Relaxed structures from a DFT study of Fe on Ga's site in GaN (P63mc); neutral

They can include metastable forms, forms that only their symmetry keeps from distorting, and reference structures, such as a clean host or a free molecule. Many lattices were held, and may come from another functional.

A supercell with the defect (1 Fe, 35 Ga and 36 N atoms, net moment 5 μB), relaxed in r2SCAN:
72
Lattice="9.567 0 0 4.7835 8.2853 0 0 0 10.3854" pbc="T T T"
Ga 3.193 1.845 0.001
Ga 6.379 1.845 0.001
Fe 9.569 1.843 -0.001
Ga 4.786 4.605 0
Ga 7.974 4.606 0.001
Ga 11.166 4.606 0.001
Ga 6.38 7.365 0.001
Ga 9.57 7.367 -0.001
Ga 12.759 7.365 0.001
N 3.187 1.839 1.957
N 6.375 1.839 1.957
N 9.564 1.839 1.967
N 4.781 4.6 1.956
N 7.97 4.601 1.957
N 11.159 4.601 1.957
N 6.376 7.362 1.957
N 9.564 7.362 1.956
N 12.753 7.362 1.957
Ga 1.594 0.917 2.597
Ga 4.781 0.918 2.597
Ga 7.967 0.917 2.597
Ga 3.186 3.68 2.596
Ga 6.375 3.68 2.596
Ga 9.564 3.683 2.597
Ga 4.781 6.442 2.596
Ga 7.97 6.442 2.596
Ga 11.158 6.442 2.596
N 1.599 0.922 4.554
N 4.786 0.922 4.553
N 7.974 0.922 4.554
N 3.192 3.685 4.552
N 6.381 3.685 4.552
N 9.57 3.686 4.554
N 4.786 6.446 4.552
N 7.976 6.446 4.553
N 11.164 6.447 4.553
Ga 3.192 1.844 5.193
Ga 6.38 1.844 5.193
Ga 9.57 1.844 5.189
Ga 4.786 4.605 5.193
Ga 7.974 4.606 5.193
Ga 11.165 4.606 5.193
Ga 6.381 7.366 5.193
Ga 9.57 7.367 5.194
Ga 12.758 7.366 5.193
N 3.187 1.84 7.148
N 6.374 1.84 7.148
N 9.564 1.839 7.147
N 4.781 4.6 7.149
N 7.968 4.601 7.148
N 11.16 4.601 7.148
N 6.375 7.361 7.148
N 12.754 7.361 7.148
N 9.564 7.362 7.15
Ga 1.593 0.918 7.786
Ga 4.781 0.918 7.791
Ga 7.968 0.917 7.786
Ga 3.186 3.68 7.789
Ga 6.375 3.68 7.789
Ga 9.564 3.682 7.786
Ga 4.781 6.442 7.789
Ga 7.97 6.442 7.79
Ga 11.159 6.442 7.791
N 1.611 0.915 9.74
N 4.786 0.924 9.746
N 7.961 0.915 9.74
N 3.192 3.685 9.745
N 6.38 3.685 9.745
N 9.57 3.7 9.74
N 4.786 6.446 9.745
N 7.975 6.446 9.746
N 11.165 6.446 9.746

A supercell with the defect (1 Fe, 95 Ga and 96 N atoms, net moment 5 μB), relaxed in r2SCAN:
192
Lattice="12.756 0 0 6.378 11.047 0 0 0 15.5782" pbc="T T T"
Ga 3.192 1.843 0.001
Ga 6.378 1.843 0.001
Ga 9.565 1.843 0.001
Fe 12.756 1.841 -0.001
Ga 4.785 4.604 0
Ga 7.973 4.604 0
Ga 11.16 4.605 0
Ga 14.354 4.605 0.001
Ga 6.379 7.365 0
Ga 9.567 7.365 0.001
Ga 12.756 7.365 0
Ga 15.946 7.365 0.001
Ga 7.974 10.124 0.001
Ga 11.162 10.127 0
Ga 14.351 10.127 0
Ga 17.539 10.124 0.001
N 3.189 1.841 1.957
N 6.377 1.841 1.957
N 9.565 1.84 1.957
N 12.755 1.84 1.967
N 4.783 4.602 1.957
N 7.972 4.602 1.957
N 11.16 4.603 1.957
N 14.35 4.603 1.957
N 6.377 7.364 1.957
N 9.566 7.364 1.957
N 12.755 7.364 1.956
N 15.945 7.364 1.957
N 7.972 10.125 1.957
N 11.161 10.126 1.956
N 14.35 10.126 1.956
N 17.538 10.125 1.957
Ga 1.596 0.919 2.597
Ga 4.783 0.92 2.597
Ga 7.971 0.92 2.597
Ga 11.158 0.918 2.597
Ga 3.188 3.682 2.597
Ga 6.377 3.682 2.597
Ga 9.566 3.682 2.597
Ga 12.755 3.685 2.597
Ga 4.783 6.444 2.597
Ga 7.972 6.444 2.597
Ga 11.161 6.444 2.597
Ga 14.35 6.444 2.597
Ga 6.377 9.205 2.597
Ga 9.567 9.205 2.597
Ga 12.755 9.205 2.596
Ga 15.944 9.205 2.597
N 1.597 0.92 4.554
N 4.785 0.921 4.553
N 7.973 0.921 4.553
N 11.161 0.92 4.555
N 3.19 3.683 4.553
N 6.379 3.683 4.553
N 9.568 3.683 4.553
N 12.757 3.685 4.555
N 4.784 6.445 4.553
N 7.973 6.445 4.553
N 11.162 6.445 4.553
N 14.351 6.445 4.553
N 6.379 9.206 4.553
N 9.568 9.206 4.553
N 12.757 9.206 4.553
N 15.945 9.206 4.553
Ga 3.19 1.842 5.193
Ga 6.379 1.842 5.193
Ga 9.567 1.842 5.194
Ga 12.757 1.842 5.19
Ga 4.784 4.604 5.193
Ga 7.973 4.604 5.193
Ga 11.162 4.604 5.193
Ga 14.352 4.604 5.193
Ga 6.379 7.365 5.193
Ga 9.568 7.365 5.193
Ga 12.757 7.365 5.193
Ga 15.946 7.365 5.193
Ga 7.973 10.126 5.193
Ga 11.162 10.127 5.193
Ga 14.351 10.127 5.193
Ga 17.54 10.126 5.193
N 3.189 1.841 7.15
N 6.377 1.841 7.149
N 9.566 1.841 7.15
N 12.755 1.841 7.148
N 4.783 4.602 7.149
N 7.972 4.602 7.149
N 11.161 4.603 7.15
N 14.35 4.603 7.15
N 6.377 7.364 7.149
N 9.566 7.364 7.149
N 12.755 7.364 7.149
N 15.944 7.364 7.149
N 7.972 10.126 7.149
N 11.161 10.126 7.149
N 14.35 10.126 7.149
N 17.539 10.125 7.15
Ga 1.594 0.92 7.788
Ga 4.783 0.92 7.789
Ga 7.972 0.92 7.789
Ga 11.161 0.92 7.788
Ga 3.189 3.682 7.789
Ga 6.377 3.682 7.789
Ga 9.566 3.682 7.789
Ga 12.755 3.681 7.788
Ga 4.783 6.444 7.789
Ga 7.972 6.444 7.789
Ga 11.161 6.444 7.789
Ga 14.35 6.444 7.789
Ga 6.377 9.205 7.789
Ga 9.567 9.205 7.789
Ga 12.755 9.205 7.79
Ga 15.944 9.205 7.789
N 1.595 0.921 9.745
N 4.784 0.921 9.745
N 7.973 0.921 9.745
N 11.162 0.921 9.745
N 3.19 3.683 9.745
N 6.379 3.683 9.746
N 9.567 3.683 9.745
N 12.757 3.683 9.745
N 4.784 6.445 9.745
N 7.973 6.445 9.746
N 11.162 6.445 9.746
N 14.351 6.445 9.745
N 6.379 9.206 9.745
N 9.568 9.206 9.746
N 12.757 9.206 9.746
N 15.945 9.206 9.746
Ga 3.19 1.842 10.384
Ga 6.379 1.842 10.386
Ga 9.567 1.842 10.384
Ga 12.757 1.842 10.385
Ga 4.784 4.604 10.385
Ga 7.973 4.604 10.385
Ga 11.162 4.604 10.384
Ga 14.352 4.604 10.384
Ga 6.379 7.365 10.386
Ga 9.568 7.365 10.386
Ga 12.757 7.365 10.386
Ga 15.946 7.365 10.386
Ga 7.973 10.127 10.384
Ga 11.162 10.127 10.386
Ga 14.351 10.127 10.386
Ga 17.54 10.127 10.384
N 3.189 1.842 12.34
N 6.377 1.841 12.342
N 9.565 1.841 12.34
N 12.755 1.84 12.341
N 4.783 4.603 12.342
N 7.972 4.602 12.342
N 11.16 4.603 12.341
N 14.351 4.603 12.34
N 6.377 7.364 12.342
N 9.566 7.364 12.342
N 12.755 7.364 12.342
N 15.944 7.364 12.342
N 7.971 10.125 12.341
N 11.161 10.126 12.342
N 14.35 10.126 12.342
N 17.539 10.124 12.34
Ga 1.595 0.919 12.979
Ga 4.783 0.92 12.982
Ga 7.972 0.92 12.982
Ga 11.159 0.919 12.979
Ga 3.189 3.682 12.981
Ga 6.377 3.682 12.982
Ga 9.566 3.682 12.981
Ga 12.755 3.683 12.979
Ga 4.783 6.444 12.982
Ga 7.972 6.444 12.982
Ga 11.161 6.443 12.982
Ga 14.35 6.443 12.982
Ga 6.377 9.205 12.981
Ga 9.566 9.205 12.983
Ga 12.755 9.205 12.982
Ga 15.944 9.205 12.982
N 1.61 0.914 14.933
N 4.787 0.921 14.938
N 7.97 0.921 14.939
N 11.146 0.912 14.933
N 3.191 3.684 14.938
N 6.379 3.683 14.938
N 9.567 3.683 14.938
N 12.758 3.699 14.933
N 4.785 6.445 14.938
N 7.973 6.445 14.938
N 11.161 6.447 14.938
N 14.353 6.447 14.938
N 6.379 9.206 14.938
N 9.569 9.204 14.939
N 12.757 9.206 14.939
N 15.944 9.203 14.939

A supercell with the defect (1 Fe, 35 Ga and 36 N atoms, net moment 5 μB), relaxed in HSE06 with r2SCAN's correction to the forces for the k-mesh:
72
Lattice="9.5511 0 0 4.7755 8.2715 0 0 0 10.3603" pbc="T T T"
Ga 3.189 1.841 0
Ga 6.367 1.841 0
Ga 4.778 4.597 -0.001
Ga 7.959 4.6 0
Ga 11.147 4.599 0
Ga 6.37 7.352 0
Ga 12.736 7.352 0
N 3.182 1.836 1.953
N 6.364 1.836 1.953
N 9.548 1.836 1.966
N 4.773 4.593 1.952
N 7.956 4.593 1.953
N 11.141 4.593 1.953
N 6.365 7.349 1.953
N 9.548 7.35 1.952
N 12.732 7.349 1.953
Ga 1.592 0.915 2.591
Ga 4.773 0.916 2.59
Ga 7.954 0.915 2.591
Ga 3.181 3.674 2.589
Ga 6.365 3.674 2.589
Ga 9.549 3.677 2.591
Ga 4.773 6.431 2.589
Ga 7.957 6.432 2.59
Ga 11.14 6.432 2.59
N 1.596 0.92 4.545
N 4.778 0.921 4.543
N 7.96 0.92 4.545
N 3.187 3.679 4.542
N 6.37 3.679 4.542
N 9.554 3.68 4.545
N 4.778 6.435 4.542
N 7.962 6.436 4.543
N 11.145 6.436 4.543
Ga 3.187 1.841 5.179
Ga 6.369 1.841 5.179
Ga 9.553 1.84 5.176
Ga 4.778 4.597 5.179
Ga 7.961 4.598 5.179
Ga 11.146 4.598 5.179
Ga 6.37 7.354 5.179
Ga 9.553 7.355 5.18
Ga 12.737 7.354 5.179
N 3.182 1.837 7.132
N 6.363 1.837 7.132
N 9.549 1.836 7.132
N 4.773 4.593 7.133
N 7.955 4.594 7.131
N 11.142 4.594 7.132
N 6.364 7.348 7.132
N 9.548 7.35 7.134
N 12.732 7.348 7.132
Ga 1.592 0.916 7.765
Ga 4.773 0.917 7.771
Ga 7.955 0.916 7.765
Ga 3.181 3.674 7.769
Ga 6.365 3.674 7.769
Ga 9.549 3.677 7.765
Ga 4.773 6.431 7.769
Ga 7.957 6.431 7.771
Ga 11.141 6.431 7.771
N 1.611 0.911 9.716
N 4.778 0.922 9.723
N 7.946 0.912 9.716
N 3.187 3.679 9.723
N 6.37 3.679 9.723
N 9.553 3.698 9.716
N 4.778 6.435 9.723
N 7.961 6.435 9.723
N 11.146 6.436 9.723
Fe 9.553 1.84 10.356
Ga 9.553 7.355 10.359

A supercell with the defect (1 Fe, 35 Ga and 36 N atoms, net moment 5 μB), relaxed in PBEsol with r2SCAN's correction to the forces for the k-mesh:
72
Lattice="9.5416 0 0 4.7708 8.2633 0 0 0 10.3637" pbc="T T T"
Ga 3.183 1.841 0.002
Ga 6.364 1.841 0.002
Fe 9.544 1.838 0.002
Ga 4.774 4.594 0
Ga 7.953 4.592 0.001
Ga 11.136 4.592 0.002
Ga 6.362 7.348 0.001
Ga 9.544 7.348 0
Ga 12.727 7.347 0.002
N 3.178 1.833 1.952
N 6.358 1.833 1.952
N 9.538 1.833 1.957
N 4.768 4.588 1.952
N 7.948 4.588 1.952
N 11.129 4.588 1.952
N 6.358 7.342 1.952
N 9.539 7.342 1.952
N 12.719 7.342 1.952
Ga 1.59 0.914 2.59
Ga 4.768 0.915 2.592
Ga 7.946 0.914 2.591
Ga 3.178 3.67 2.592
Ga 6.359 3.67 2.592
Ga 9.539 3.673 2.59
Ga 4.768 6.425 2.591
Ga 7.949 6.425 2.591
Ga 11.128 6.425 2.591
N 1.595 0.92 4.543
N 4.774 0.92 4.543
N 7.953 0.92 4.543
N 3.184 3.675 4.543
N 6.364 3.675 4.543
N 9.545 3.677 4.543
N 4.774 6.429 4.543
N 7.955 6.43 4.543
N 11.135 6.43 4.543
Ga 3.184 1.839 5.182
Ga 6.363 1.839 5.182
Ga 9.544 1.839 5.177
Ga 4.774 4.593 5.182
Ga 7.954 4.594 5.182
Ga 11.135 4.594 5.182
Ga 6.364 7.347 5.182
Ga 9.544 7.348 5.184
Ga 12.725 7.347 5.182
N 3.178 1.834 7.133
N 6.357 1.834 7.133
N 9.538 1.833 7.129
N 4.768 4.588 7.133
N 7.947 4.588 7.133
N 11.13 4.588 7.133
N 6.358 7.341 7.133
N 9.539 7.342 7.135
N 12.719 7.341 7.133
Ga 1.587 0.916 7.771
Ga 4.768 0.916 7.775
Ga 7.948 0.916 7.771
Ga 3.178 3.67 7.773
Ga 6.358 3.67 7.773
Ga 9.539 3.67 7.771
Ga 4.768 6.424 7.773
Ga 7.949 6.425 7.775
Ga 11.129 6.424 7.775
N 1.602 0.917 9.721
N 4.774 0.922 9.726
N 7.944 0.915 9.72
N 3.184 3.676 9.724
N 6.364 3.675 9.724
N 9.546 3.684 9.721
N 4.774 6.429 9.724
N 7.954 6.429 9.726
N 11.136 6.429 9.726
